Crystal record: MgCd7S4Se4 (P3m1)

This crystal was modelled from MgZn7S4Se4 (P3m1; itself made from ZnSe by substitution) by replacing Zn by Cd.

Method
Structure relaxed by r2SCAN in the program VASP. Also run on that structure: the hybrid HSE06 (VASP). Relaxed separately: PBEsol (Quantum ESPRESSO).

Computing times, on virtual CPUs of a shared Intel Xeon server
Method | k-points | One run
r2SCAN (VASP) | 9×9×1 | not given
r2SCAN (GPAW) | 9×9×1 | 12 min on 8 CPUs
PBEsol (Quantum ESPRESSO) | 9×9×1 | not given
GLLB-SC (GPAW) | 9×9×1 | 2 min on 2 CPUs
HSE06 (VASP) | 5×5×1 | not given
One run is the wall time to compute the 16-atom cell from scratch, at fixed geometry with those k-points, plus any analysis of its bands, orbitals and charges, which differs between methods.

The formation energy's elemental references include the S8 molecule.

Structure
The crystal is trigonal (P3m1). Its primitive cell in POSCAR format:
MgCd7S4Se4
1.0
4.237 0 0
-2.1185 3.6694 0
0 0 27.6376
Mg S Cd Se
1 4 7 4
Direct
0.3333 0.6667 0.2436
0.3333 0.6667 0.0996
0.6667 0.3333 0.2208
0.6667 0.3333 0.4643
0.3333 0.6667 0.8476
0.3333 0.6667 0.0073
0.6667 0.3333 0.1283
0.6667 0.3333 0.372
0.3333 0.6667 0.4927
0.6667 0.3333 0.624
0.3333 0.6667 0.7552
0.6667 0.3333 0.8759
0.3333 0.6667 0.3369
0.3333 0.6667 0.5892
0.6667 0.3333 0.7202
0.6667 0.3333 0.9724

Properties
Band gap (eV): r2SCAN gives 1.24, HSE06 gives 1.74, PBEsol gives 0.69
Formation energy (eV/atom): r2SCAN gives −0.866, PBEsol gives −0.677
Volume per atom (Å³): r2SCAN gives 26.86, PBEsol gives 26.22
Harmonic-mean electron mass (m_e): r2SCAN gives 0.145, PBEsol gives 0.097

In r2SCAN the gap is direct; the valence edge is mainly Se p; the conduction edge is mainly Cd s and S s.

Stability
At 0 K, the machine-learned potential PET-OMat-S finds no imaginary vibration in a supercell of 64 atoms.